Relaxed structures: RuAl

Films of RuAl with (110) faces were cut to different thicknesses. Each has the bulk's composition, and bare surfaces. The in-plane lattice was held at the bulk's, and all atoms relaxed.

The (110) surface of RuAl (Pm-3m), 6.3 Å film, relaxed in LDA (Quantum ESPRESSO):
6
Lattice="2.9547 0 0 0 4.1785 0 0 0 17.1818" pbc="T T F"
Ru 1.477 0 6.542
Al 0 2.089 6.511
Al 0 0 8.591
Ru 1.477 2.089 8.591
Ru 1.477 0 10.64
Al 0 2.089 10.671

The (110) surface of RuAl (Pm-3m), 8.4 Å film, relaxed in LDA (Quantum ESPRESSO):
8
Lattice="2.9547 0 0 0 4.1785 0 0 0 19.2727" pbc="T T F"
Ru 1.477 0 6.541
Al 0 2.089 6.5
Al 0 0 8.606
Ru 1.477 2.089 8.6
Ru 1.477 0 10.672
Al 0 2.089 10.667
Ru 1.477 2.089 12.731
Al 0 0 12.772

The (110) surface of RuAl (Pm-3m), 10.5 Å film, relaxed in LDA (Quantum ESPRESSO):
10
Lattice="2.9547 0 0 0 4.1785 0 0 0 21.3636" pbc="T T F"
Ru 1.477 0 6.547
Al 0 2.089 6.51
Al 0 0 8.606
Ru 1.477 2.089 8.606
Ru 1.477 0 10.682
Al 0 2.089 10.682
Al 0 0 12.758
Ru 1.477 2.089 12.757
Ru 1.477 0 14.817
Al 0 2.089 14.854

The (110) surface of RuAl (Pm-3m), 12.5 Å film, relaxed in LDA (Quantum ESPRESSO):
12
Lattice="2.9547 0 0 0 4.1785 0 0 0 23.4545" pbc="T T F"
Ru 1.477 0 6.539
Al 0 2.089 6.506
Al 0 0 8.606
Ru 1.477 2.089 8.601
Ru 1.477 0 10.684
Al 0 2.089 10.678
Al 0 0 12.777
Ru 1.477 2.089 12.771
Al 0 2.089 14.848
Ru 1.477 0 14.853
Al 0 0 16.948
Ru 1.477 2.089 16.916
